Relaxed structures: Sn4SiGe3

One point defect at a time was put into Sn4SiGe3: Ge vacancy (next to 2 Ge and 2 Sn); Sn vacancy (site 4 of 4). The perfect cell has 32 atoms. Its lattice was held, and the atoms relaxed.

A neutral Ge vacancy (next to 2 Ge and 2 Sn) in Sn4SiGe3 (Pmm2), 32-atom cell, relaxed in r2SCAN:
31
Lattice="8.6032 0 0 4.3016 -8.5758 0 -4.3016 0 -12.2746" pbc="T T T"
Sn -3.863 -0.002 -12.257
Sn 2.228 -4.475 -10.988
Sn 6.53 -4.104 -10.988
Sn 2.107 -0.002 -11.038
Sn 2.194 -7.051 -9.547
Sn -2.107 -1.528 -9.547
Sn 6.492 -6.364 -9.225
Sn 2.191 -2.215 -9.225
Sn 8.779 -6.465 -7.576
Sn 4.22 -6.449 -7.573
Sn -0.082 -2.13 -7.573
Sn 4.478 -2.114 -7.576
Sn 4.386 -4.286 -5.798
Sn 8.688 -4.293 -5.798
Sn 0.1 -0.002 -5.76
Sn 4.346 -0.002 -5.733
Ge 2.239 -4.281 -4.217
Ge 6.541 -4.297 -4.217
Ge 2.215 -0.002 -4.153
Ge 6.539 -0.002 -4.211
Si 2.237 -6.453 -2.906
Si 6.538 -6.405 -2.896
Si 2.236 -2.174 -2.896
Si 6.539 -2.126 -2.906
Ge 8.689 -6.499 -1.584
Ge 4.393 -6.384 -1.597
Ge 8.694 -2.195 -1.597
Ge 4.388 -2.08 -1.584
Ge 8.686 -4.336 -0.284
Ge 4.384 -4.242 -0.284
Ge 4.052 -0.002 -0.118

A neutral Ge vacancy (next to 2 Ge and 2 Sn) in Sn4SiGe3 (Pmm2), 32-atom cell, relaxed in PBEsol:
31
Lattice="8.6129 0 0 4.3065 -8.5242 0 -4.3065 0 -12.2433" pbc="T T T"
Sn -3.841 -0.002 -12.178
Sn 2.23 -4.367 -10.952
Sn 6.536 -4.161 -10.952
Sn 2.11 -0.002 -11.04
Sn 2.221 -7.016 -9.679
Sn -2.085 -1.511 -9.679
Sn 6.511 -6.38 -9.147
Sn 2.205 -2.147 -9.147
Sn 4.155 -6.399 -7.585
Sn 8.885 -6.418 -7.595
Sn -0.151 -2.128 -7.585
Sn 4.579 -2.109 -7.595
Sn 4.389 -4.257 -5.769
Sn 8.696 -4.271 -5.769
Sn 0.075 -0.002 -5.756
Sn 4.375 -0.002 -5.734
Ge 2.238 -4.256 -4.183
Ge 6.544 -4.272 -4.183
Ge 2.218 -0.002 -4.169
Ge 6.542 -0.002 -4.18
Si 6.542 -6.381 -2.879
Si 10.843 -6.42 -2.866
Si 2.236 -2.146 -2.879
Si 6.536 -2.107 -2.866
Ge 8.679 -6.48 -1.55
Ge 4.401 -6.36 -1.58
Ge 8.707 -2.167 -1.58
Ge 4.372 -2.047 -1.55
Ge 8.692 -4.309 -0.279
Ge 4.386 -4.219 -0.279
Ge 3.991 -0.002 -0.027

A neutral Sn vacancy (site 4 of 4) in Sn4SiGe3 (Pmm2), 32-atom cell, relaxed in r2SCAN:
{"group": "Fmm2", "cell": {"a": 8.603, "b": 17.152, "c": 24.549}, "sites": [["Ge", "4a", 0, 0, 0.3044], ["Ge", "4a", 0, 0, 0.8], ["Ge", "8c", 0, 0.1231, 0.8566], ["Ge", "8c", 0, 0.1271, 0.3579], ["Ge", "8c", 0, 0.2499, 0.8008], ["Ge", "16e", 0.249, 0.1229, 0.6953], ["Si", "8b", 0.25, 0.25, 0.2469], ["Si", "8d", 0.2437, 0, 0.2496], ["Sn", "4a", 0, 0, 0.056], ["Sn", "8b", 0.25, 0.25, 0.4905], ["Sn", "8c", 0, 0.0925, 0.6315], ["Sn", "8c", 0, 0.1282, 0.1314], ["Sn", "8c", 0, 0.2332, 0.5647], ["Sn", "8d", 0.1942, 0, 0.4999], ["Sn", "16e", 0.2492, 0.1191, 0.9213]]}

A neutral Sn vacancy (site 4 of 4) in Sn4SiGe3 (Pmm2), 32-atom cell, relaxed in PBEsol:
{"group": "Fmm2", "cell": {"a": 8.613, "b": 17.048, "c": 24.487}, "sites": [["Ge", "4a", 0, 0, 0.3032], ["Ge", "4a", 0, 0, 0.7994], ["Ge", "8c", 0, 0.1225, 0.8572], ["Ge", "8c", 0, 0.126, 0.3582], ["Ge", "8c", 0, 0.25, 0.3012], ["Ge", "16e", 0.2464, 0.1232, 0.6943], ["Si", "8b", 0.25, 0.25, 0.2468], ["Si", "8d", 0.2453, 0, 0.2487], ["Sn", "4a", 0, 0, 0.0527], ["Sn", "8b", 0.25, 0.25, 0.4895], ["Sn", "8c", 0, 0.0924, 0.6282], ["Sn", "8c", 0, 0.125, 0.1316], ["Sn", "8c", 0, 0.2366, 0.5646], ["Sn", "8d", 0.1848, 0, 0.5064], ["Sn", "16e", 0.2499, 0.1149, 0.9223]]}
